Relaxed structures: PdCu2Sn2

In PdCu2Sn2, one Pd atom in 6 was replaced by Li, Zn or Pt. All runs used one cell of 30 atoms, in which the atoms and the lattice relaxed.

Li substituting for Pd in PdCu2Sn2 (P-6m2), 1 in 6, relaxed in r2SCAN:
{"group": "P-62m", "cell": {"a": 7.66, "c": 10.525}, "sites": [["Cu", "6i", 0, 0.6643, 0.1308], ["Cu", "6i", 0, 0.6723, 0.3724], ["Li", "1b", 0, 0, 0.5], ["Pd", "1a", 0, 0, 0], ["Pd", "2c", "1/3", "2/3", 0], ["Pd", "2d", "1/3", "2/3", 0.5], ["Sn", "2e", 0, 0, 0.2541], ["Sn", "3f", 0, 0.3322, 0], ["Sn", "3g", 0, 0.3242, 0.5], ["Sn", "4h", "1/3", "2/3", 0.2505]]}

Li substituting for Pd in PdCu2Sn2 (P-6m2), 1 in 6, relaxed in PBEsol:
{"group": "P-62m", "cell": {"a": 7.619, "c": 10.454}, "sites": [["Cu", "6i", 0, 0.6651, 0.1299], ["Cu", "6i", 0, 0.671, 0.373], ["Li", "1b", 0, 0, 0.5], ["Pd", "1a", 0, 0, 0], ["Pd", "2c", "1/3", "2/3", 0], ["Pd", "2d", "1/3", "2/3", 0.5], ["Sn", "2e", 0, 0, 0.2543], ["Sn", "3f", 0, 0.3323, 0], ["Sn", "3g", 0, 0.3236, 0.5], ["Sn", "4h", "1/3", "2/3", 0.2504]]}

Zn substituting for Pd in PdCu2Sn2 (P-6m2), 1 in 6, relaxed in r2SCAN:
{"group": "P-62m", "cell": {"a": 7.696, "c": 10.582}, "sites": [["Cu", "6i", 0, 0.6639, 0.1305], ["Cu", "6i", 0, 0.6705, 0.3706], ["Pd", "1a", 0, 0, 0], ["Pd", "2c", "1/3", "2/3", 0], ["Pd", "2d", "1/3", "2/3", 0.5], ["Sn", "2e", 0, 0, 0.2489], ["Sn", "3f", 0, 0.3328, 0], ["Sn", "3g", 0, 0.3335, 0.5], ["Sn", "4h", "1/3", "2/3", 0.25], ["Zn", "1b", 0, 0, 0.5]]}

Zn substituting for Pd in PdCu2Sn2 (P-6m2), 1 in 6, relaxed in PBEsol:
{"group": "P-62m", "cell": {"a": 7.658, "c": 10.51}, "sites": [["Cu", "6i", 0, 0.6644, 0.1294], ["Cu", "6i", 0, 0.6693, 0.3714], ["Pd", "1a", 0, 0, 0], ["Pd", "2c", "1/3", "2/3", 0], ["Pd", "2d", "1/3", "2/3", 0.5], ["Sn", "2e", 0, 0, 0.2492], ["Sn", "3f", 0, 0.3328, 0], ["Sn", "3g", 0, 0.3331, 0.5], ["Sn", "4h", "1/3", "2/3", 0.2499], ["Zn", "1b", 0, 0, 0.5]]}

Pt substituting for Pd in PdCu2Sn2 (P-6m2), 1 in 6, relaxed in r2SCAN:
{"group": "P-62m", "cell": {"a": 7.693, "c": 10.569}, "sites": [["Cu", "6i", 0, 0.665, 0.3691], ["Cu", "6i", 0, 0.6673, 0.1299], ["Pd", "1a", 0, 0, 0], ["Pd", "2c", "1/3", "2/3", 0], ["Pd", "2d", "1/3", "2/3", 0.5], ["Pt", "1b", 0, 0, 0.5], ["Sn", "2e", 0, 0, 0.2489], ["Sn", "3f", 0, 0.3338, 0], ["Sn", "3g", 0, 0.3354, 0.5], ["Sn", "4h", "1/3", "2/3", 0.2499]]}

Pt substituting for Pd in PdCu2Sn2 (P-6m2), 1 in 6, relaxed in PBEsol:
{"group": "P-62m", "cell": {"a": 7.654, "c": 10.5}, "sites": [["Cu", "6i", 0, 0.6657, 0.37], ["Cu", "6i", 0, 0.667, 0.1291], ["Pd", "1a", 0, 0, 0], ["Pd", "2c", "1/3", "2/3", 0], ["Pd", "2d", "1/3", "2/3", 0.5], ["Pt", "1b", 0, 0, 0.5], ["Sn", "2e", 0, 0, 0.2487], ["Sn", "3f", 0, 0.3337, 0], ["Sn", "3g", 0, 0.3357, 0.5], ["Sn", "4h", "1/3", "2/3", 0.2499]]}
